Magnetic moments of Ca2FeB2O6 (P21/c)

The starting structure is that of Sr2CuB2O6 (P21/c), with Cu replaced by Fe, and Sr replaced by Ca.

Method
VASP relaxed the atoms and the lattice in PBE+U, with PBE PAW potentials (B, O, Ca_pv, Fe_pv), a 520 eV cutoff, Gaussian smearing of 0.05 eV, U = 5.3 eV on Fe d and 5×3×5 k-points along the computed cell's own vectors. r2SCAN was run once at that geometry, with no U, from the same starting spins. The spins are collinear and spin–orbit coupling is left out, so no moment has an orbital part. An atom's moment is the part within a sphere round it, so the atoms' moments needn't add up to the cell's. In a test, such moments on V to Ni lay typically 0.2 to 0.4 μB from measured ordered moments. In a test, a search of spin orders like the one below ended with antiparallel spins for three in four known antiferromagnets, and with parallel ones for seven in eight ferromagnets.

Computing times, on virtual CPUs of a shared Intel Xeon server
Method | k-points | Work | Runs | Total CPU time
PBE+U (VASP) | 5×3×5 | 1 cell of 22 atoms, relaxed | 5 | 5.5 h
r2SCAN (VASP) | 5×3×5 | 1 cell of 22 atoms, fixed geometry | 1 | 93 min
A total includes any relaxation, mostly from another method's geometry, and further runs for band edges, spin states, other properties or references, whose cells and meshes can differ.

The atoms moved far, or the cell changed much in shape, as it relaxed. So its bonds may not be those of the starting structure. The PBE+U formation energy is against the pure elements, each relaxed by the same method but with no U on Fe. It includes the fitted corrections of Wang et al. (2021) that the Materials Project uses: −0.687 eV for each O and −2.256 eV for each Fe. In a test on known compounds, such values lay typically 0.05 eV per atom from measured enthalpies, and over 0.18 in one case of ten. It doesn't show whether the crystal is stable against other compounds.

Results
Net spin moment of the 22-atom cell: PBE+U gives 0.00 μB, r2SCAN gives 0.00 μB
Formation energy: PBE+U gives −2.920 eV/atom
Volume: PBE+U gives 12.01 Å³ per atom

In PBE+U the state given has antiparallel spins that cancel, and a gap at the computed k-points. Its spins started with sizes of 5 μB on Fe. The crystal was first relaxed from a start with parallel spins, and one other pattern of signs was then tried at that geometry. That lay 2 meV per atom of Fe below the first state, so it was relaxed in its turn and is the one given. The first had parallel spins, with a net moment of 8.00 μB for this cell. So small a difference leaves the true order open. The relaxation kept the symmetry of the atoms and their starting spins. Any distortions of under 0.02 Å were then averaged out.

Structure
The crystal is monoclinic (P21/c). Its 22-atom cell in extended XYZ format, in Å:
22
Lattice="6.1172 0 -0.2246 0 8.4958 0 -3.147 0 5.1975" pbc="T T T"
B -1.806 2.019 4.319
B 4.776 6.477 0.654
B -0.232 2.229 1.72
B 3.202 6.267 3.253
O -1.555 6.156 3.762
O 2.952 1.908 3.81
O 2.526 5.083 2.992
O 4.099 7.66 0.393
O -1.129 0.836 4.58
O 0.445 3.412 1.981
O 4.127 5.243 0.588
O 0.417 0.996 1.786
O -1.157 3.252 4.385
O 2.553 7.5 3.187
O 0.019 6.588 1.163
O 4.525 2.34 1.211
Ca 1.678 5.023 0.787
Ca 2.866 0.775 1.588
Ca 1.292 3.473 4.186
Ca 0.104 7.721 3.385
Fe -1.573 4.248 2.599
Fe 0 0 0

Spin moments in μB, in the same order of atoms:
PBE+U: 0.00 0.00 0.00 0.00 0.02 −0.02 0.02 −0.02 −0.02 0.02 0.02 −0.02 0.02 −0.02 −0.02 0.02 0.00 0.00 0.00 0.00 3.74 −3.74
r2SCAN: 0.01 0.01 −0.01 −0.01 0.04 −0.04 0.03 −0.03 −0.03 0.03 0.04 −0.04 0.04 −0.04 −0.04 0.04 0.00 0.00 0.00 0.00 3.64 −3.64